Relaxed structures: W3MoCr2

Films of W3MoCr2 with (101) faces were cut to different thicknesses. Each has the bulk's composition, and bare surfaces. Indices refer to the conventional cell of the ordered crystal (P4/mmm). On the cubic axes of the simpler crystal in which Cr and Mo aren't told apart, (101) is of the type {310}. The in-plane lattice was held at the bulk's, and all atoms relaxed.

The (101) surface of W3MoCr2 (P4/mmm), 5.8 Å film, spin-polarized, relaxed in r2SCAN:
12
Lattice="9.6899 0 0 0 3.0647 0 0 0 17.8438" pbc="T T F"
Cr 0.918 1.532 6.436
W 6.036 0 6.752
W 8.573 0 7.493
Mo 3.987 1.532 7.466
W 1.949 0 8.37
Cr 6.799 1.532 8.556
Cr 9.677 1.532 9.287
W 4.837 0 9.474
W 7.902 0 10.351
Mo 2.799 1.532 10.377
W 0.749 0 11.092
Cr 5.868 1.532 11.408

The (101) surface of W3MoCr2 (P4/mmm), 5.8 Å film, spin-polarized, relaxed in PBEsol:
12
Lattice="9.6414 0 0 0 3.0474 0 0 0 17.8438" pbc="T T F"
Cr 0.83 1.524 6.666
W 5.951 0 6.767
W 8.601 0 7.472
Mo 3.946 1.524 7.455
W 1.911 0 8.351
Cr 6.779 1.524 8.511
Cr 9.614 1.524 9.332
W 4.841 0 9.492
W 7.792 0 10.372
Mo 2.806 1.524 10.389
W 0.801 0 11.077
Cr 5.922 1.524 11.178

The (101) surface of W3MoCr2 (P4/mmm), 5.8 Å film, spin-polarized, relaxed in r2SCAN+rVV10:
12
Lattice="9.6674 0 0 0 3.0572 0 0 0 17.8438" pbc="T T F"
Cr 0.918 1.529 6.437
W 6.018 0 6.753
W 8.555 0 7.493
Mo 3.972 1.529 7.465
W 1.942 0 8.368
Cr 6.782 1.529 8.559
Cr 9.655 1.529 9.284
W 4.828 0 9.475
W 7.883 0 10.351
Mo 2.798 1.529 10.379
W 0.752 0 11.091
Cr 5.852 1.529 11.406

The (101) surface of W3MoCr2 (P4/mmm), 8.7 Å film, relaxed in r2SCAN:
18
Lattice="9.6899 0 0 0 3.0647 0 0 0 20.7349" pbc="T T F"
W 5.954 0 6.7
Cr 0.795 1.532 6.751
Mo 3.982 1.532 7.388
W 8.704 0 7.502
W 1.88 0 8.348
Cr 6.811 1.532 8.484
W 4.899 0 9.419
Cr 9.665 1.532 9.426
W 7.754 0 10.367
Mo 2.909 1.532 10.367
W 0.918 0 11.315
Cr 5.843 1.532 11.309
Cr 8.696 1.532 12.251
W 3.937 0 12.387
W 6.803 0 13.233
Mo 1.836 1.532 13.347
W 9.554 0 14.035
Cr 5.023 1.532 13.984

The (101) surface of W3MoCr2 (P4/mmm), 8.7 Å film, relaxed in PBEsol:
18
Lattice="9.6414 0 0 0 3.0474 0 0 0 20.7349" pbc="T T F"
W 5.927 0 6.723
Cr 0.798 1.524 6.783
Mo 3.952 1.524 7.402
W 8.649 0 7.512
W 1.879 0 8.363
Cr 6.78 1.524 8.498
W 4.873 0 9.425
Cr 9.616 1.524 9.427
W 7.715 0 10.367
Mo 2.894 1.524 10.367
W 0.916 0 11.31
Cr 5.814 1.524 11.307
Cr 8.65 1.524 12.237
W 3.91 0 12.372
W 6.781 0 13.223
Mo 1.836 1.524 13.333
W 9.503 0 14.012
Cr 4.991 1.524 13.952

The (101) surface of W3MoCr2 (P4/mmm), 8.7 Å film, relaxed in r2SCAN+rVV10:
18
Lattice="9.6674 0 0 0 3.0572 0 0 0 20.7349" pbc="T T F"
W 5.943 0 6.704
Cr 0.796 1.529 6.753
Mo 3.967 1.529 7.392
W 8.681 0 7.506
W 1.876 0 8.353
Cr 6.795 1.529 8.489
W 4.888 0 9.422
Cr 9.642 1.529 9.426
W 7.736 0 10.367
Mo 2.902 1.529 10.367
W 0.916 0 11.313
Cr 5.83 1.529 11.309
Cr 8.677 1.529 12.246
W 3.929 0 12.382
W 6.79 0 13.229
Mo 1.837 1.529 13.343
W 9.529 0 14.03
Cr 5.008 1.529 13.982
